Relaxed structures: Ni2InSb

In Ni2InSb at 4 GPa, every Ni atom was replaced by Co or Pd. Each began in the structure of Ni2InSb, and the atoms and the lattice relaxed at 4 GPa within its symmetry.

Co2InSb (P21), at 4 GPa, relaxed in PBE (VASP):
{"group": "P2_1", "cell": {"a": 4.964, "b": 4.951, "c": 5.011, "beta": 93.26}, "sites": [["Co", "2a", 0.0942, 0.1399, 0.1557], ["Co", "2a", 0.3819, 0.3565, 0.625], ["In", "2a", 0.4187, 0.84, 0.8494], ["Sb", "2a", 0.0925, 0.6637, 0.3289]]}

Pd2InSb (P21), at 4 GPa, relaxed in PBE (VASP):
{"group": "P2_1", "cell": {"a": 5.27, "b": 5.347, "c": 5.277, "beta": 90.45}, "sites": [["In", "2a", 0.1569, 0.6573, 0.5959], ["Pd", "2a", 0.1668, 0.8488, 0.1086], ["Pd", "2a", 0.3465, 0.1512, 0.5995], ["Sb", "2a", 0.3349, 0.3427, 0.0938]]}
